Relaxed structures: WMoSSe3

In WMoSSe3, one Mo atom in 4 was replaced by V, Fe or Bi. All runs used one cell of 24 atoms, in which the atoms and the lattice relaxed.

V substituting for Mo in WMoSSe3 (Pmn21), 1 in 4, spin-polarized, relaxed in rVV10:
24
Lattice="-3.3254 5.7502 -0.0023 -3.3254 -5.7502 0.0023 -3.3254 -0.0059 12.8753" pbc="T T T"
Se -4.988 -2.414 1.497
Se -4.988 3.334 1.491
S -6.65 0.458 1.669
S -3.326 0.458 1.669
Mo -3.325 -3.384 3.198
W -4.988 -0.481 3.192
W -1.663 -0.481 3.19
Mo -3.325 2.366 3.196
Se -4.988 -2.406 4.886
Se -6.652 0.458 4.921
Se -3.324 0.458 4.921
Se -4.988 3.346 4.881
Se -6.682 -3.329 7.959
Se -6.62 2.421 7.957
S -8.314 -0.502 8.117
S -4.988 -0.463 8.084
Mo -4.988 -2.355 9.62
W -6.65 0.457 9.615
W -3.326 0.457 9.615
V -4.988 3.397 9.618
Se -6.681 -3.332 11.269
Se -8.314 -0.494 11.325
Se -4.988 -0.457 11.35
Se -6.62 2.418 11.267

Fe substituting for Mo in WMoSSe3 (Pmn21), 1 in 4, spin-polarized, relaxed in rVV10:
24
Lattice="-3.3127 5.7599 -0.0075 -3.3127 -5.7599 0.0075 -3.3127 -0.0202 12.9559" pbc="T T T"
Se -4.969 -2.422 1.514
Se -4.969 3.334 1.502
S -6.626 0.453 1.682
S -3.312 0.453 1.682
Mo -3.313 -3.396 3.219
W -4.969 -0.489 3.211
W -1.656 -0.489 3.21
Mo -3.312 2.364 3.212
Se -4.969 -2.414 4.91
Se -6.627 0.456 4.942
Se -3.311 0.456 4.942
Se -4.969 3.348 4.896
Se -6.675 -3.354 8.038
Se -6.576 2.405 8.031
S -4.969 -0.512 8.133
S -8.282 -0.519 8.189
Mo -4.969 -2.391 9.689
W -6.619 0.429 9.663
W -3.319 0.429 9.663
Fe -4.969 3.459 9.692
Se -6.683 -3.341 11.314
Se -6.568 2.419 11.306
Se -4.969 -0.49 11.411
Se -8.282 -0.429 11.42
